Crystal record: MnPtSe2S2 (P2/m)

MnPtSe2S2 was modelled from MnPtSe4 (P2/m) by replacing 50% of the Se by S in an ordered pattern.

Method
The geometry is from r2SCAN+rVV10 (VASP, 500 eV cutoff) under symmetry constraints. Single-point runs followed with the hybrid PBE0-1/3 (VASP). Values from rev-vdW-DF2 (VASP) follow a separate relaxation.

Computing times, on virtual CPUs of a shared Intel Xeon server
Method | k-points | One run
r2SCAN+rVV10 (VASP) | 5×7×4 | not given
rev-vdW-DF2 (VASP) | 5×7×4 | not given
r2SCAN+rVV10+SOC (VASP) | 5×7×4 | not given
r2SCAN (VASP) | 5×7×4 | not given
SCAN+rVV10 (VASP) | 5×7×4 | not given
HSE06 (VASP) | 3×4×2 | not given
PBE0-1/3 (VASP) | 3×4×2 | not given
PBEsol+DMFT (w2dynamics) | 10×6×6 | 6.7 min on 8 CPUs
One run is the wall time to compute the 6-atom cell from scratch, at fixed geometry with those k-points, plus any analysis of its bands, orbitals and charges, which differs between methods. DMFT's k-points and times are for primitive cells, which can have fewer atoms, and one run covers its bands and all the iterations of its loop.

Spin-orbit coupling is left out of the properties listed below, though the crystal holds Pt. The formation energy's elemental references include antiferromagnetic fcc Mn and the S8 molecule. PBE0-1/3 is a global hybrid on PBE, with a third of exact exchange in place of PBE0's quarter. PBE0-1/3 typically makes a semiconductor's gap 1.1 eV too wide. Bulk MnPtSe2S2 was computed with parallel spins. At its relaxed geometry under rev-vdW-DF2, the lower of two antiparallel starts ends about 35 meV per magnetic atom lower, so the moment, gap and stability given are not the ground state's.

Structure
{"space_group": "P2/m (No. 10)", "abc_angstrom": [5.607, 3.553, 6.093], "angles": [90, 90.79, 90], "sites": [["Mn", "1a", 0, 0, 0], ["S", "2m", 0.2171, 0, 0.6719], ["Se", "2n", 0.2567, 0.5, 0.1635], ["Pt", "1f", 0, 0.5, 0.5]]}

Stability
At 0 K, rev-vdW-DF2 finds no imaginary vibration at the zone centre.

Properties
Property | Method and value
Band gap (eV) | r2SCAN+rVV10 gives 0.00, rev-vdW-DF2 gives 0.00, PBE0-1/3 gives 0.43
Formation energy (eV/atom) | r2SCAN+rVV10 gives −0.591, rev-vdW-DF2 gives −0.461
Spin moment per atom (μB) | r2SCAN+rVV10 gives 0.50, rev-vdW-DF2 gives 0.46, PBE0-1/3 gives 0.50
Volume per atom (Å³) | r2SCAN+rVV10 gives 20.23, rev-vdW-DF2 gives 19.28

It has no band gap in r2SCAN+rVV10. Dynamical mean-field theory (PBEsol+DMFT in w2dynamics; U = 6 eV and J = 0.76 eV on Mn d; a static U of 3 eV on S p and 3 eV on Se p) describes the paramagnet at 600 K. Such results depend on U and J, and a gap is typically 0.6 eV off. The paramagnet is an insulator, whose states are 3% Mn d just below the gap and 32% just above. It has a gap of about 0.4 eV and unscreened d moments of up to 3.3 μB.